Relaxed structures: LaPtPdIn

The outermost plane of La on both faces of a (10-10) film of LaPtPdIn was replaced by Y, Ce or Lu. The film has 16 atoms in its cell. They relaxed, at the in-plane lattice that an earlier step gave it.

A (10-10) film of LaPtPdIn, about 8 Å thick, relaxed in PBEsol:
16
Lattice="4.6157 0 0 0 9.2443 0 0 0 19.6621" pbc="T T F"
Pd 0 1.309 6.725
La 0 4.739 6.761
Pt 0 7.835 6.788
In 2.308 2.282 7.646
In 2.308 7.056 7.826
Pt 0 3.064 9.052
Pd 0 6.207 9.249
La 0 9.239 9.268
Pd 2.308 1.585 10.413
La 2.308 4.617 10.394
Pt 2.308 7.687 10.61
In 0 2.434 11.836
In 0 6.904 12.016
La 2.308 0.117 12.901
Pt 2.308 3.213 12.874
Pd 2.308 5.931 12.937

A (10-10) film of LaPtPdIn, about 8 Å thick, with Y for the outermost La, relaxed in PBEsol:
16
Lattice="4.6157 0 0 0 9.2443 0 0 0 19.2109" pbc="T T F"
Pd 0 1.322 6.502
Pt 0 7.791 6.55
Y 0 4.757 6.735
In 2.308 2.385 7.373
In 2.308 6.994 7.571
Pt 0 3.027 8.857
La 0 9.227 8.998
Pd 0 6.23 9.07
Pd 2.308 1.608 10.141
La 2.308 4.605 10.213
Pt 2.308 7.649 10.354
In 0 2.371 11.64
In 0 7.007 11.838
Y 2.308 0.135 12.475
Pt 2.308 3.169 12.661
Pd 2.308 5.944 12.709

A (10-10) film of LaPtPdIn, about 8 Å thick, with Ce for the outermost La, spin-polarized, relaxed in PBEsol:
16
Lattice="4.6157 0 0 0 9.2443 0 0 0 19.2109" pbc="T T F"
Pd 0 1.275 6.499
Pt 0 7.778 6.547
Ce 0 4.782 6.647
In 2.308 2.343 7.356
In 2.308 7.028 7.61
Pt 0 3.062 8.809
La 0 9.237 9.021
Pd 0 6.227 9.073
Pd 2.308 1.605 10.138
La 2.308 4.615 10.19
Pt 2.308 7.684 10.402
In 0 2.406 11.601
In 0 6.965 11.855
Ce 2.308 0.16 12.564
Pt 2.308 3.156 12.664
Pd 2.308 5.897 12.712

A (10-10) film of LaPtPdIn, about 8 Å thick, with Lu for the outermost La, relaxed in PBEsol:
16
Lattice="4.6157 0 0 0 9.2443 0 0 0 19.2109" pbc="T T F"
Pd 0 1.292 6.506
Pt 0 7.751 6.551
Lu 0 4.811 6.812
In 2.308 2.4 7.343
In 2.308 7.001 7.589
Pt 0 3.024 8.824
La 0 9.221 8.998
Pd 0 6.232 9.099
Pd 2.308 1.61 10.111
La 2.308 4.598 10.213
Pt 2.308 7.647 10.387
In 0 2.379 11.622
In 0 7.022 11.868
Lu 2.308 0.189 12.399
Pt 2.308 3.129 12.66
Pd 2.308 5.914 12.705
